Relaxed structures: Ga3AlPAs3

Biaxial strain was applied to Ga3AlPAs3 in the (0001) plane. Positive strain is tensile. Indices refer to the conventional cell of the ordered crystal (P3m1). The atoms and the rest of the lattice relaxed, so that the only stress is the imposed one.

Ga3AlPAs3 (P3m1), relaxed in AM05 (VASP):
{"group": "P3m1", "cell": {"a": 3.96, "c": 13.042}, "sites": [["Al", "1b", "1/3", "2/3", 0.5012], ["As", "1b", "1/3", "2/3", 0.1835], ["As", "1b", "1/3", "2/3", 0.6904], ["As", "1c", "2/3", "1/3", 0.4365], ["Ga", "1b", "1/3", "2/3", 0.9946], ["Ga", "1c", "2/3", "1/3", 0.2481], ["Ga", "1c", "2/3", "1/3", 0.756], ["P", "1c", "2/3", "1/3", 0.9376]]}

Ga3AlPAs3 (P3m1), relaxed in mBEEF (VASP):
{"group": "P3m1", "cell": {"a": 3.978, "c": 13.095}, "sites": [["Al", "1b", "1/3", "2/3", 0.4993], ["As", "1b", "1/3", "2/3", 0.1847], ["As", "1b", "1/3", "2/3", 0.6883], ["As", "1c", "2/3", "1/3", 0.436], ["Ga", "1b", "1/3", "2/3", 0.9978], ["Ga", "1c", "2/3", "1/3", 0.2485], ["Ga", "1c", "2/3", "1/3", 0.7556], ["P", "1c", "2/3", "1/3", 0.9379]]}

Ga3AlPAs3 (P3m1), -2% biaxial strain in the (0001) plane, relaxed in HSE06 (our DFT code):
{"group": "P3m1", "cell": {"a": 3.889, "c": 13.177}, "sites": [["Al", "1b", "1/3", "2/3", 0.5022], ["As", "1b", "1/3", "2/3", 0.1826], ["As", "1b", "1/3", "2/3", 0.689], ["As", "1c", "2/3", "1/3", 0.4358], ["Ga", "1b", "1/3", "2/3", 0.9957], ["Ga", "1c", "2/3", "1/3", 0.2494], ["Ga", "1c", "2/3", "1/3", 0.7566], ["P", "1c", "2/3", "1/3", 0.9367]]}

Ga3AlPAs3 (P3m1), -2% biaxial strain in the (0001) plane, relaxed in PBEsol (our DFT code):
{"group": "P3m1", "cell": {"a": 3.874, "c": 13.14}, "sites": [["Al", "1b", "1/3", "2/3", 0.5024], ["As", "1b", "1/3", "2/3", 0.1823], ["As", "1b", "1/3", "2/3", 0.6894], ["As", "1c", "2/3", "1/3", 0.4351], ["Ga", "1b", "1/3", "2/3", 0.9957], ["Ga", "1c", "2/3", "1/3", 0.2491], ["Ga", "1c", "2/3", "1/3", 0.7572], ["P", "1c", "2/3", "1/3", 0.9369]]}

Ga3AlPAs3 (P3m1), -2% biaxial strain in the (0001) plane, relaxed in r2SCAN (our DFT code):
{"group": "P3m1", "cell": {"a": 3.88, "c": 13.154}, "sites": [["Al", "1b", "1/3", "2/3", 0.5021], ["As", "1b", "1/3", "2/3", 0.1826], ["As", "1b", "1/3", "2/3", 0.6891], ["As", "1c", "2/3", "1/3", 0.4355], ["Ga", "1b", "1/3", "2/3", 0.9959], ["Ga", "1c", "2/3", "1/3", 0.2493], ["Ga", "1c", "2/3", "1/3", 0.7568], ["P", "1c", "2/3", "1/3", 0.9367]]}

Ga3AlPAs3 (P3m1), -2% biaxial strain in the (0001) plane, relaxed in AM05 (VASP):
{"group": "P3m1", "cell": {"a": 3.881, "c": 13.15}, "sites": [["Al", "1b", "1/3", "2/3", 0.5024], ["As", "1b", "1/3", "2/3", 0.1823], ["As", "1b", "1/3", "2/3", 0.6896], ["As", "1c", "2/3", "1/3", 0.435], ["Ga", "1b", "1/3", "2/3", 0.9955], ["Ga", "1c", "2/3", "1/3", 0.2489], ["Ga", "1c", "2/3", "1/3", 0.7573], ["P", "1c", "2/3", "1/3", 0.9369]]}

Ga3AlPAs3 (P3m1), -2% biaxial strain in the (0001) plane, relaxed in r2SCAN+D4 (our DFT code):
{"group": "P3m1", "cell": {"a": 3.864, "c": 13.107}, "sites": [["Al", "1b", "1/3", "2/3", 0.5022], ["As", "1b", "1/3", "2/3", 0.1825], ["As", "1b", "1/3", "2/3", 0.689], ["As", "1c", "2/3", "1/3", 0.4354], ["Ga", "1b", "1/3", "2/3", 0.9959], ["Ga", "1c", "2/3", "1/3", 0.2493], ["Ga", "1c", "2/3", "1/3", 0.757], ["P", "1c", "2/3", "1/3", 0.9368]]}

Ga3AlPAs3 (P3m1), -2% biaxial strain in the (0001) plane, relaxed in mBEEF (VASP):
{"group": "P3m1", "cell": {"a": 3.898, "c": 13.203}, "sites": [["Al", "1b", "1/3", "2/3", 0.5009], ["As", "1b", "1/3", "2/3", 0.1837], ["As", "1b", "1/3", "2/3", 0.688], ["As", "1c", "2/3", "1/3", 0.4351], ["Ga", "1b", "1/3", "2/3", 0.9982], ["Ga", "1c", "2/3", "1/3", 0.2488], ["Ga", "1c", "2/3", "1/3", 0.756], ["P", "1c", "2/3", "1/3", 0.9371]]}

Ga3AlPAs3 (P3m1), -1% biaxial strain in the (0001) plane, relaxed in HSE06 (our DFT code):
{"group": "P3m1", "cell": {"a": 3.929, "c": 13.123}, "sites": [["Al", "1b", "1/3", "2/3", 0.5017], ["As", "1b", "1/3", "2/3", 0.1832], ["As", "1b", "1/3", "2/3", 0.6894], ["As", "1c", "2/3", "1/3", 0.4364], ["Ga", "1b", "1/3", "2/3", 0.9953], ["Ga", "1c", "2/3", "1/3", 0.2489], ["Ga", "1c", "2/3", "1/3", 0.756], ["P", "1c", "2/3", "1/3", 0.9371]]}

Ga3AlPAs3 (P3m1), -1% biaxial strain in the (0001) plane, relaxed in PBEsol (our DFT code):
{"group": "P3m1", "cell": {"a": 3.913, "c": 13.082}, "sites": [["Al", "1b", "1/3", "2/3", 0.5018], ["As", "1b", "1/3", "2/3", 0.1829], ["As", "1b", "1/3", "2/3", 0.6898], ["As", "1c", "2/3", "1/3", 0.4358], ["Ga", "1b", "1/3", "2/3", 0.9952], ["Ga", "1c", "2/3", "1/3", 0.2487], ["Ga", "1c", "2/3", "1/3", 0.7565], ["P", "1c", "2/3", "1/3", 0.9373]]}

Ga3AlPAs3 (P3m1), -1% biaxial strain in the (0001) plane, relaxed in r2SCAN (our DFT code):
{"group": "P3m1", "cell": {"a": 3.919, "c": 13.102}, "sites": [["Al", "1b", "1/3", "2/3", 0.5016], ["As", "1b", "1/3", "2/3", 0.1832], ["As", "1b", "1/3", "2/3", 0.6895], ["As", "1c", "2/3", "1/3", 0.4362], ["Ga", "1b", "1/3", "2/3", 0.9954], ["Ga", "1c", "2/3", "1/3", 0.2489], ["Ga", "1c", "2/3", "1/3", 0.7562], ["P", "1c", "2/3", "1/3", 0.9371]]}

Ga3AlPAs3 (P3m1), -1% biaxial strain in the (0001) plane, relaxed in AM05 (VASP):
{"group": "P3m1", "cell": {"a": 3.92, "c": 13.095}, "sites": [["Al", "1b", "1/3", "2/3", 0.5018], ["As", "1b", "1/3", "2/3", 0.1829], ["As", "1b", "1/3", "2/3", 0.69], ["As", "1c", "2/3", "1/3", 0.4358], ["Ga", "1b", "1/3", "2/3", 0.9951], ["Ga", "1c", "2/3", "1/3", 0.2485], ["Ga", "1c", "2/3", "1/3", 0.7566], ["P", "1c", "2/3", "1/3", 0.9373]]}

Ga3AlPAs3 (P3m1), -1% biaxial strain in the (0001) plane, relaxed in r2SCAN+D4 (our DFT code):
{"group": "P3m1", "cell": {"a": 3.904, "c": 13.055}, "sites": [["Al", "1b", "1/3", "2/3", 0.5016], ["As", "1b", "1/3", "2/3", 0.1831], ["As", "1b", "1/3", "2/3", 0.6894], ["As", "1c", "2/3", "1/3", 0.4361], ["Ga", "1b", "1/3", "2/3", 0.9954], ["Ga", "1c", "2/3", "1/3", 0.2489], ["Ga", "1c", "2/3", "1/3", 0.7563], ["P", "1c", "2/3", "1/3", 0.9372]]}

Ga3AlPAs3 (P3m1), +1% biaxial strain in the (0001) plane, relaxed in HSE06 (our DFT code):
{"group": "P3m1", "cell": {"a": 4.009, "c": 13.023}, "sites": [["Al", "1b", "1/3", "2/3", 0.5006], ["As", "1b", "1/3", "2/3", 0.1843], ["As", "1b", "1/3", "2/3", 0.6902], ["As", "1c", "2/3", "1/3", 0.4377], ["Ga", "1b", "1/3", "2/3", 0.9945], ["Ga", "1c", "2/3", "1/3", 0.2482], ["Ga", "1c", "2/3", "1/3", 0.7549], ["P", "1c", "2/3", "1/3", 0.9377]]}

Ga3AlPAs3 (P3m1), +1% biaxial strain in the (0001) plane, relaxed in PBEsol (our DFT code):
{"group": "P3m1", "cell": {"a": 3.993, "c": 12.976}, "sites": [["Al", "1b", "1/3", "2/3", 0.5006], ["As", "1b", "1/3", "2/3", 0.1841], ["As", "1b", "1/3", "2/3", 0.6906], ["As", "1c", "2/3", "1/3", 0.4372], ["Ga", "1b", "1/3", "2/3", 0.9944], ["Ga", "1c", "2/3", "1/3", 0.2479], ["Ga", "1c", "2/3", "1/3", 0.7553], ["P", "1c", "2/3", "1/3", 0.938]]}

Ga3AlPAs3 (P3m1), +1% biaxial strain in the (0001) plane, relaxed in r2SCAN (our DFT code):
{"group": "P3m1", "cell": {"a": 3.999, "c": 13.008}, "sites": [["Al", "1b", "1/3", "2/3", 0.5005], ["As", "1b", "1/3", "2/3", 0.1843], ["As", "1b", "1/3", "2/3", 0.6902], ["As", "1c", "2/3", "1/3", 0.4374], ["Ga", "1b", "1/3", "2/3", 0.9947], ["Ga", "1c", "2/3", "1/3", 0.2482], ["Ga", "1c", "2/3", "1/3", 0.7551], ["P", "1c", "2/3", "1/3", 0.9377]]}

Ga3AlPAs3 (P3m1), +1% biaxial strain in the (0001) plane, relaxed in AM05 (VASP):
{"group": "P3m1", "cell": {"a": 3.999, "c": 12.993}, "sites": [["Al", "1b", "1/3", "2/3", 0.5007], ["As", "1b", "1/3", "2/3", 0.1841], ["As", "1b", "1/3", "2/3", 0.6907], ["As", "1c", "2/3", "1/3", 0.4372], ["Ga", "1b", "1/3", "2/3", 0.9942], ["Ga", "1c", "2/3", "1/3", 0.2478], ["Ga", "1c", "2/3", "1/3", 0.7554], ["P", "1c", "2/3", "1/3", 0.938]]}

Ga3AlPAs3 (P3m1), +1% biaxial strain in the (0001) plane, relaxed in r2SCAN+D4 (our DFT code):
{"group": "P3m1", "cell": {"a": 3.983, "c": 12.958}, "sites": [["Al", "1b", "1/3", "2/3", 0.5005], ["As", "1b", "1/3", "2/3", 0.1842], ["As", "1b", "1/3", "2/3", 0.6902], ["As", "1c", "2/3", "1/3", 0.4374], ["Ga", "1b", "1/3", "2/3", 0.9946], ["Ga", "1c", "2/3", "1/3", 0.2481], ["Ga", "1c", "2/3", "1/3", 0.7551], ["P", "1c", "2/3", "1/3", 0.9378]]}

Ga3AlPAs3 (P3m1), +2% biaxial strain in the (0001) plane, relaxed in HSE06 (our DFT code):
{"group": "P3m1", "cell": {"a": 4.048, "c": 12.977}, "sites": [["Al", "1b", "1/3", "2/3", 0.5001], ["As", "1b", "1/3", "2/3", 0.1848], ["As", "1b", "1/3", "2/3", 0.6905], ["As", "1c", "2/3", "1/3", 0.4383], ["Ga", "1b", "1/3", "2/3", 0.9941], ["Ga", "1c", "2/3", "1/3", 0.2478], ["Ga", "1c", "2/3", "1/3", 0.7543], ["P", "1c", "2/3", "1/3", 0.938]]}

Ga3AlPAs3 (P3m1), +2% biaxial strain in the (0001) plane, relaxed in PBEsol (our DFT code):
{"group": "P3m1", "cell": {"a": 4.032, "c": 12.927}, "sites": [["Al", "1b", "1/3", "2/3", 0.5001], ["As", "1b", "1/3", "2/3", 0.1846], ["As", "1b", "1/3", "2/3", 0.6909], ["As", "1c", "2/3", "1/3", 0.4379], ["Ga", "1b", "1/3", "2/3", 0.994], ["Ga", "1c", "2/3", "1/3", 0.2475], ["Ga", "1c", "2/3", "1/3", 0.7547], ["P", "1c", "2/3", "1/3", 0.9383]]}

Ga3AlPAs3 (P3m1), +2% biaxial strain in the (0001) plane, relaxed in r2SCAN (our DFT code):
{"group": "P3m1", "cell": {"a": 4.038, "c": 12.964}, "sites": [["Al", "1b", "1/3", "2/3", 0.5001], ["As", "1b", "1/3", "2/3", 0.1847], ["As", "1b", "1/3", "2/3", 0.6905], ["As", "1c", "2/3", "1/3", 0.438], ["Ga", "1b", "1/3", "2/3", 0.9943], ["Ga", "1c", "2/3", "1/3", 0.2478], ["Ga", "1c", "2/3", "1/3", 0.7545], ["P", "1c", "2/3", "1/3", 0.938]]}

Ga3AlPAs3 (P3m1), +2% biaxial strain in the (0001) plane, relaxed in AM05 (VASP):
{"group": "P3m1", "cell": {"a": 4.039, "c": 12.946}, "sites": [["Al", "1b", "1/3", "2/3", 0.5001], ["As", "1b", "1/3", "2/3", 0.1846], ["As", "1b", "1/3", "2/3", 0.691], ["As", "1c", "2/3", "1/3", 0.4378], ["Ga", "1b", "1/3", "2/3", 0.9939], ["Ga", "1c", "2/3", "1/3", 0.2475], ["Ga", "1c", "2/3", "1/3", 0.7548], ["P", "1c", "2/3", "1/3", 0.9383]]}

Ga3AlPAs3 (P3m1), +2% biaxial strain in the (0001) plane, relaxed in r2SCAN+D4 (our DFT code):
{"group": "P3m1", "cell": {"a": 4.022, "c": 12.913}, "sites": [["Al", "1b", "1/3", "2/3", 0.5], ["As", "1b", "1/3", "2/3", 0.1847], ["As", "1b", "1/3", "2/3", 0.6905], ["As", "1c", "2/3", "1/3", 0.438], ["Ga", "1b", "1/3", "2/3", 0.9943], ["Ga", "1c", "2/3", "1/3", 0.2478], ["Ga", "1c", "2/3", "1/3", 0.7546], ["P", "1c", "2/3", "1/3", 0.9381]]}

Ga3AlPAs3 (P3m1), +2% biaxial strain in the (0001) plane, relaxed in mBEEF (VASP):
{"group": "P3m1", "cell": {"a": 4.057, "c": 12.999}, "sites": [["Al", "1b", "1/3", "2/3", 0.5006], ["As", "1b", "1/3", "2/3", 0.1838], ["As", "1b", "1/3", "2/3", 0.6909], ["As", "1c", "2/3", "1/3", 0.4389], ["Ga", "1b", "1/3", "2/3", 0.9919], ["Ga", "1c", "2/3", "1/3", 0.2484], ["Ga", "1c", "2/3", "1/3", 0.7558], ["P", "1c", "2/3", "1/3", 0.9376]]}

Ga3AlPAs3 (P3m1), +2% biaxial strain in the (0001) plane, other dimensions held, relaxed in HSE06 (our DFT code):
{"group": "P3m1", "cell": {"a": 4.048, "c": 13.072}, "sites": [["Al", "1b", "1/3", "2/3", 0.5004], ["As", "1b", "1/3", "2/3", 0.1846], ["As", "1b", "1/3", "2/3", 0.6903], ["As", "1c", "2/3", "1/3", 0.438], ["Ga", "1b", "1/3", "2/3", 0.9944], ["Ga", "1c", "2/3", "1/3", 0.248], ["Ga", "1c", "2/3", "1/3", 0.7546], ["P", "1c", "2/3", "1/3", 0.9377]]}

Ga3AlPAs3 (P3m1), +2% biaxial strain in the (0001) plane, other dimensions held, relaxed in PBEsol (our DFT code):
{"group": "P3m1", "cell": {"a": 4.032, "c": 13.028}, "sites": [["Al", "1b", "1/3", "2/3", 0.5004], ["As", "1b", "1/3", "2/3", 0.1844], ["As", "1b", "1/3", "2/3", 0.6907], ["As", "1c", "2/3", "1/3", 0.4375], ["Ga", "1b", "1/3", "2/3", 0.9942], ["Ga", "1c", "2/3", "1/3", 0.2478], ["Ga", "1c", "2/3", "1/3", 0.755], ["P", "1c", "2/3", "1/3", 0.938]]}

Ga3AlPAs3 (P3m1), +2% biaxial strain in the (0001) plane, other dimensions held, relaxed in r2SCAN (our DFT code):
{"group": "P3m1", "cell": {"a": 4.038, "c": 13.054}, "sites": [["Al", "1b", "1/3", "2/3", 0.5003], ["As", "1b", "1/3", "2/3", 0.1845], ["As", "1b", "1/3", "2/3", 0.6903], ["As", "1c", "2/3", "1/3", 0.4378], ["Ga", "1b", "1/3", "2/3", 0.9946], ["Ga", "1c", "2/3", "1/3", 0.248], ["Ga", "1c", "2/3", "1/3", 0.7548], ["P", "1c", "2/3", "1/3", 0.9377]]}

Ga3AlPAs3 (P3m1), +2% biaxial strain in the (0001) plane, other dimensions held, relaxed in AM05 (VASP):
{"group": "P3m1", "cell": {"a": 4.039, "c": 13.042}, "sites": [["Al", "1b", "1/3", "2/3", 0.5004], ["As", "1b", "1/3", "2/3", 0.1843], ["As", "1b", "1/3", "2/3", 0.6909], ["As", "1c", "2/3", "1/3", 0.4375], ["Ga", "1b", "1/3", "2/3", 0.9941], ["Ga", "1c", "2/3", "1/3", 0.2477], ["Ga", "1c", "2/3", "1/3", 0.7551], ["P", "1c", "2/3", "1/3", 0.938]]}

Ga3AlPAs3 (P3m1), +2% biaxial strain in the (0001) plane, other dimensions held, relaxed in r2SCAN+D4 (our DFT code):
{"group": "P3m1", "cell": {"a": 4.022, "c": 13.005}, "sites": [["Al", "1b", "1/3", "2/3", 0.5003], ["As", "1b", "1/3", "2/3", 0.1845], ["As", "1b", "1/3", "2/3", 0.6903], ["As", "1c", "2/3", "1/3", 0.4377], ["Ga", "1b", "1/3", "2/3", 0.9945], ["Ga", "1c", "2/3", "1/3", 0.248], ["Ga", "1c", "2/3", "1/3", 0.7548], ["P", "1c", "2/3", "1/3", 0.9378]]}
